Relaxed structures: SrP4

One point defect at a time was put into SrP4: P vacancy (4-fold site); P vacancy (3-fold site); P interstitial. The perfect cell has 30 atoms. Its lattice was held, and the atoms relaxed.

A neutral P vacancy (4-fold site) in SrP4 (P21/c), 30-atom cell, spin-polarized, relaxed in r2SCAN:
29
Lattice="6.074 -5.33 -0.0208 -5.0166 0 -7.844 7.1313 5.33 -7.8856" pbc="T T T"
P 4.545 2.159 -14.902
P 6.147 1.108 -13.82
P 3.723 3.721 -13.655
P 5.311 -0.481 -12.608
Sr 1.513 2.562 -11.875
P 10.068 0.489 -11.055
P 4.016 0.456 -10.965
P 5.601 1.683 -10.015
P 9.188 -1.077 -9.849
P -0.379 1.395 -9.806
P 3.266 -1.173 -9.747
P 4.859 -2.29 -8.669
P 4.726 3.206 -8.746
Sr 7.076 0.03 -7.92
Sr 7.131 5.287 -7.892
Sr 1.459 -0.096 -7.547
P 3.492 -3.236 -7.178
P 3.408 2.277 -7.105
P 4.782 0.889 -6.041
P -1.05 1.097 -6.029
P 8.699 -1.502 -5.84
P -1.812 -0.494 -4.751
P 3.61 -0.489 -4.825
Sr 0.721 -2.559 -4.01
Sr 6.282 -2.233 -4.029
P 2.87 0.586 -2.978
P 4.537 -3.785 -2.082
P 2.137 -1.096 -1.786
P 3.749 -2.21 -0.803

A neutral P vacancy (4-fold site) in SrP4 (P21/c), 30-atom cell, spin-polarized, relaxed in PBEsol:
29
Lattice="6.0566 -5.2413 -0.0123 -5.0131 0 -7.7839 7.1001 5.2413 -7.8085" pbc="T T T"
P 4.513 2.084 -14.773
P 6.135 1.096 -13.674
P 3.672 3.634 -13.523
P 5.282 -0.493 -12.471
Sr 1.459 2.492 -11.779
P 10.008 0.49 -10.974
P 3.968 0.474 -10.883
P 5.583 1.67 -9.952
P 9.133 -1.079 -9.766
P 3.22 -1.169 -9.678
P -0.363 1.331 -9.677
P 4.721 3.188 -8.663
P 4.831 -2.228 -8.58
Sr 7.046 0.038 -7.866
Sr 1.092 -5.211 -7.784
Sr 1.474 -0.14 -7.441
P 3.454 -3.081 -7.062
P 3.377 2.236 -7.069
P 4.742 0.832 -6.015
P -1.053 1.068 -6.01
P 8.652 -1.464 -5.779
P 3.561 -0.525 -4.786
P -1.804 -0.507 -4.722
Sr 0.732 -2.481 -3.977
Sr 6.233 -2.191 -4.012
P 2.872 0.594 -2.931
P 4.525 -3.739 -2.074
P 2.135 -1.078 -1.73
P 3.764 -2.171 -0.764

A neutral P vacancy (3-fold site) in SrP4 (P21/c), 30-atom cell, spin-polarized, relaxed in r2SCAN:
29
Lattice="6.074 -5.33 -0.0208 -5.0166 0 -7.844 7.1313 5.33 -7.8856" pbc="T T T"
P 4.392 2.123 -14.886
P 6.052 1.127 -13.812
P 3.83 3.944 -13.842
P 5.287 -0.448 -12.542
Sr 8.055 2.276 -11.687
Sr 1.822 2.852 -11.699
P 3.989 0.585 -10.973
P 5.575 1.646 -9.852
P -0.473 1.682 -9.903
P 3.075 -1.007 -9.813
P 9.527 -0.657 -9.643
P 4.669 -2.073 -8.76
P 4.748 3.194 -8.563
Sr 13.009 0.049 -8.067
Sr 0.845 -0.215 -7.872
Sr 7.08 -0.118 -7.787
P 3.367 -3.01 -7.128
P 3.447 2.185 -6.936
P 5.044 -3.992 -6.143
P 5.11 1.186 -5.871
P 2.65 -1.464 -5.779
P 8.683 -1.631 -5.654
P -1.345 -0.643 -5.4
P 4.3 -0.455 -4.701
Sr 6.51 -2.897 -3.798
P 2.983 0.48 -3.065
P 3.69 -4.288 -2.306
P 2.107 -1.07 -1.832
P 3.535 -2.513 -0.911

A neutral P vacancy (3-fold site) in SrP4 (P21/c), 30-atom cell, spin-polarized, relaxed in PBEsol:
29
Lattice="6.0566 -5.2413 -0.0123 -5.0131 0 -7.7839 7.1001 5.2413 -7.8085" pbc="T T T"
P 3.798 3.915 -13.754
P 6.028 1.133 -13.67
P 5.286 -0.467 -12.408
Sr 8.029 2.253 -11.556
Sr 1.826 2.817 -11.607
P 3.977 0.599 -10.892
P -0.473 1.693 -9.839
P 3.009 -0.976 -9.749
P 5.579 1.592 -9.744
P 9.481 -0.653 -9.519
P 4.607 -2.009 -8.676
P 4.742 3.136 -8.452
Sr 12.936 0.076 -7.991
Sr 0.799 -0.214 -7.823
Sr 7.04 -0.181 -7.696
P 3.293 -2.97 -7.08
P 9.349 2.054 -6.97
P 3.426 2.11 -6.866
P 5.006 -3.882 -6.093
P 5.116 1.168 -5.805
P 2.605 -1.403 -5.726
P 8.654 -1.622 -5.557
P -1.311 -0.66 -5.417
P 4.299 -0.485 -4.645
Sr 6.484 -2.893 -3.755
P 2.977 0.488 -3.049
P 3.675 -4.218 -2.315
P 2.104 -1.026 -1.768
P 3.54 -2.477 -0.881

A neutral P interstitial in SrP4 (P21/c), 30-atom cell, spin-polarized, relaxed in r2SCAN:
31
Lattice="6.074 -5.33 -0.0208 -5.0166 0 -7.844 7.1313 5.33 -7.8856" pbc="T T T"
Sr 2.103 5.304 -15.686
P 6.119 1.145 -13.869
P 3.478 3.544 -13.765
P 5.327 -0.44 -12.635
Sr 1.505 2.609 -11.724
P 9.978 0.359 -11.16
P 4.01 0.501 -11.005
P 5.578 1.625 -9.96
P -0.569 1.482 -9.868
P 3.213 -1.066 -9.772
P 9.195 -1.096 -9.758
P 4.753 -2.219 -8.692
P 4.739 3.158 -8.696
P -1.442 -1.841 -8.325
Sr 1.097 -0.028 -7.859
Sr 7.061 -0.018 -7.916
P 3.424 -3.159 -7.066
P 9.472 2.057 -7.144
P 3.404 2.218 -7.063
P 4.983 1.098 -6.009
P 8.739 -1.487 -5.867
P -1.138 1.044 -5.942
P 2.623 -1.604 -5.794
P -2.079 -0.647 -4.929
P 4.203 -0.484 -4.755
Sr 6.645 -2.586 -4.03
Sr 0.363 -2.395 -3.963
P 2.854 0.443 -3.114
P 4.887 -4.597 -2.615
P 2.062 -1.158 -1.888
P 5.202 -2.87 -1.389

A neutral P interstitial in SrP4 (P21/c), 30-atom cell, spin-polarized, relaxed in PBEsol (doubtful):
31
Lattice="6.0566 -5.2413 -0.0123 -5.0131 0 -7.7839 7.1001 5.2413 -7.8085" pbc="T T T"
Sr 2.084 5.208 -15.537
P 6.142 1.142 -13.704
P 3.435 3.438 -13.644
P 5.325 -0.445 -12.485
Sr 1.487 2.543 -11.611
P 9.924 0.429 -11.041
P 3.982 0.525 -10.92
P 5.556 1.61 -9.859
P -0.582 1.434 -9.773
P 3.164 -1.066 -9.728
P 9.127 -1.059 -9.667
P 4.718 -2.157 -8.62
P 4.712 3.163 -8.612
P -1.399 -1.833 -8.232
Sr 1.102 -0.052 -7.802
Sr 7.023 -0.008 -7.829
P 9.472 1.96 -7.068
P 3.381 -3.119 -7.04
P 3.354 2.205 -7.017
P -1.141 1.003 -5.963
P 4.943 1.103 -5.962
P 8.698 -1.418 -5.785
P 2.589 -1.597 -5.717
P -2.116 -0.621 -4.884
P 4.184 -0.484 -4.701
Sr 6.576 -2.565 -4.024
Sr 0.31 -2.246 -3.898
P 2.821 0.425 -3.076
P 4.902 -4.602 -2.592
P 2.073 -1.189 -1.835
P 5.26 -2.818 -1.393
